Crystal record: Hg5Se4Te (R3m)

This crystal was modelled from Cd5Se4Te (R3m; itself made from CdSe by substitution) by replacing Cd by Hg.

Structure relaxed by r2SCAN in our DFT code. Relaxed separately: PBEsol (our DFT code).

Computing times, on virtual CPUs of a shared AMD EPYC server
Method | k-points | One run
r2SCAN (our DFT code) | 6×6×6 | 2.3 min on 1 CPU
PBEsol (our DFT code) | 6×6×6 | 94 s on 1 CPU
r2SCAN-L (VASP) | 6×6×6 | not given
r2SCAN+D3(BJ) (VASP) | 6×6×6 | not given
HSE06 (VASP) | 4×4×4 | not given
HISS (our DFT code) | 4×4×4 | 82 s on 4 CPUs
One run is the wall time to compute the 10-atom cell from scratch, at fixed geometry with those k-points, plus any analysis of its bands, orbitals and charges, which differs between methods.

For the thermal conductivity, force constants were fitted to randomly displaced supercells, with k-meshes of their own, for the phonons' Boltzmann equation with three-phonon, four-phonon and isotope scattering. The crystal is perfect, ordered and at its 0 K volume, and conduction and scattering by electrons are left out. With PBEsol, half of about 90 measured crystals came within a fifth and nine in ten within a factor of 1.7, not counting the softest and most anharmonic, for which no value is given. Heat that tunnels between modes is added, by Wigner's formula. Where a gap was too narrow for Born charges, long-range dipole forces are left out, which in tests changed a value by up to about 10%. A random alloy can conduct several times less than an ordered one, and tens of times less if its masses differ widely.

Trigonal, R3m (No. 160, hexagonal axes), with a = 4.429 Å, c = 54.232 Å
Se 3a (0, 0, 0.3491), 3a (0, 0, 0.7476), 3a (0, 0, 0.5522), 3a (0, 0, 0.9507)
Hg 3a (0, 0, 0.0001), 3a (0, 0, 0.3985), 3a (0, 0, 0.7966), 3a (0, 0, 0.2029), 3a (0, 0, 0.6017)
Te 3a (0, 0, 0.1506)

Formation energy (eV/atom): r2SCAN gives −0.233, PBEsol gives −0.186
Volume per atom (Å³): r2SCAN gives 30.71, PBEsol gives 29.94
Mean lattice thermal conductivity at 300 K (W/(m K)): PBEsol gives 0.88
Bulk modulus (GPa): PBEsol gives 49

It has no band gap in r2SCAN. In VASP, PBEsol gives a mean lattice thermal conductivity at 300 K of 0.96 W/(m K) (while in our DFT code it gives 0.88 W/(m K)).

At 0 K, r2SCAN finds no imaginary vibration at the zone centre, though the machine-learned potential PET-OMAD-S finds a vibration that is very soft or unstable.